Relaxed structures: SrAuBi

Films of SrAuBi with (11-20) faces were cut to different thicknesses. Each has the bulk's composition, and bare surfaces. The in-plane lattice was held at the bulk's, and all atoms relaxed.

SrAuBi (P63mc), relaxed in PBEsol:
{"group": "P6_3mc", "cell": {"a": 4.82, "c": 8.481}, "sites": [["Au", "2b", "1/3", "2/3", 0.216], ["Bi", "2b", "1/3", "2/3", 0.7662], ["Sr", "2a", 0, 0, 0]]}

The (11-20) surface of SrAuBi (P63mc), 4.8 Å film, relaxed in PBEsol:
12
Lattice="8.4814 0 0 0 8.3489 0 0 0 15.4101" pbc="T T F"
Bi 2.17 1.366 6.171
Bi 6.411 6.983 6.171
Au 6.412 1.369 6.856
Sr 0.05 4.174 6.858
Sr 4.291 4.175 6.858
Au 2.171 6.98 6.856
Sr 0.05 0 8.553
Sr 4.291 0 8.553
Au 2.171 2.805 8.554
Au 6.412 5.543 8.554
Bi 6.411 2.808 9.239
Bi 2.17 5.541 9.239

The (11-20) surface of SrAuBi (P63mc), 7.2 Å film, relaxed in PBEsol:
18
Lattice="8.4814 0 0 0 8.3489 0 0 0 17.8201" pbc="T T F"
Bi 1.648 1.401 6.242
Bi 5.889 6.948 6.242
Au 7.239 1.091 6.677
Sr 4.077 4.041 6.748
Sr 8.318 4.308 6.748
Au 2.998 7.258 6.677
Sr 4.405 0.278 8.91
Au 1.939 2.509 8.91
Bi 6.347 2.859 8.91
Bi 2.106 5.49 8.91
Au 6.18 5.84 8.91
Sr 0.164 8.071 8.91
Au 7.239 1.091 11.143
Sr 4.077 4.041 11.072
Sr 8.318 4.308 11.072
Au 2.998 7.258 11.143
Bi 1.648 1.401 11.578
Bi 5.889 6.948 11.578

The (11-20) surface of SrAuBi (P63mc), 9.6 Å film, relaxed in PBEsol:
24
Lattice="8.4814 0 0 0 8.3489 0 0 0 20.2302" pbc="T T F"
Bi 1.739 1.394 6.291
Bi 5.98 6.955 6.291
Au 7.414 1.042 6.611
Au 3.173 7.307 6.611
Sr 4.086 4.125 6.728
Sr 8.327 4.224 6.728
Au 2.069 2.669 8.833
Bi 6.227 2.728 8.789
Bi 1.986 5.62 8.789
Au 6.309 5.679 8.833
Sr 4.212 0.079 9.131
Sr 8.452 8.27 9.131
Sr 8.452 4.095 11.099
Sr 4.212 4.254 11.099
Bi 1.986 1.446 11.441
Au 6.309 1.505 11.397
Au 2.069 6.844 11.397
Bi 6.227 6.903 11.441
Sr 8.327 0.05 13.503
Sr 4.086 8.299 13.503
Au 3.173 3.133 13.619
Au 7.414 5.216 13.619
Bi 5.98 2.781 13.94
Bi 1.739 5.568 13.94

The (11-20) surface of SrAuBi (P63mc), 12.1 Å film, relaxed in PBEsol:
30
Lattice="8.4814 0 0 0 8.3489 0 0 0 22.6402" pbc="T T F"
Bi 1.678 1.362 6.231
Bi 5.919 6.987 6.231
Au 7.312 1.1 6.664
Sr 4.141 4.073 6.75
Sr 8.382 4.276 6.75
Au 3.072 7.249 6.664
Au 2.046 2.639 8.74
Au 6.287 5.71 8.74
Bi 6.331 2.812 8.884
Bi 2.09 5.537 8.884
Sr 4.311 0.154 9.047
Sr 0.07 8.195 9.047
Au 6.521 1.372 11.32
Bi 2.019 1.459 11.32
Sr 4.187 4.135 11.32
Sr 8.427 4.214 11.32
Bi 6.26 6.89 11.32
Au 2.281 6.977 11.32
Sr 4.311 0.154 13.593
Sr 0.07 8.195 13.593
Bi 6.331 2.812 13.756
Bi 2.09 5.537 13.756
Au 2.046 2.639 13.9
Au 6.287 5.71 13.9
Sr 4.141 4.073 15.89
Sr 8.382 4.276 15.89
Au 7.312 1.1 15.976
Au 3.072 7.249 15.976
Bi 1.678 1.362 16.41
Bi 5.919 6.987 16.41
